Relaxed structures: CoNiSi2

In CoNiSi2, every Co atom was replaced by Ti, Pd or Pt. Each began in the structure of CoNiSi2, and the atoms and the lattice relaxed within its symmetry.

CoNiSi2 (Pmn21), relaxed in r2SCAN:
{"group": "Pmn2_1", "cell": {"a": 3.201, "b": 5.11, "c": 5.715}, "sites": [["Co", "2a", 0, 0.7551, 0.8048], ["Ni", "2a", 0, 0.2568, 0.6934], ["Si", "2a", 0, 0.4296, 0.0759], ["Si", "2a", 0, 0.9356, 0.4259]]}

PtNiSi2 (Pmn21), relaxed in r2SCAN:
{"group": "Pmn2_1", "cell": {"a": 3.498, "b": 5.36, "c": 5.796}, "sites": [["Ni", "2a", 0, 0.2505, 0.6947], ["Pt", "2a", 0, 0.755, 0.8135], ["Si", "2a", 0, 0.4251, 0.0781], ["Si", "2a", 0, 0.9229, 0.4137]]}

PdNiSi2 (Pmn21), held on the lattice of CoNiSi2, relaxed in r2SCAN:
{"group": "Pmn2_1", "cell": {"a": 3.203, "b": 5.108, "c": 5.714}, "sites": [["Ni", "2a", 0, 0.2601, 0.6892], ["Pd", "2a", 0, 0.7652, 0.8181], ["Si", "2a", 0, 0.4283, 0.0725], ["Si", "2a", 0, 0.9094, 0.4202]]}

PdNiSi2 (Pmn21), held on the lattice of CoNiSi2, relaxed in PBEsol:
{"group": "Pmn2_1", "cell": {"a": 3.138, "b": 5.166, "c": 5.719}, "sites": [["Ni", "2a", 0, 0.2602, 0.6886], ["Pd", "2a", 0, 0.7656, 0.8185], ["Si", "2a", 0, 0.4301, 0.0704], ["Si", "2a", 0, 0.9108, 0.4225]]}
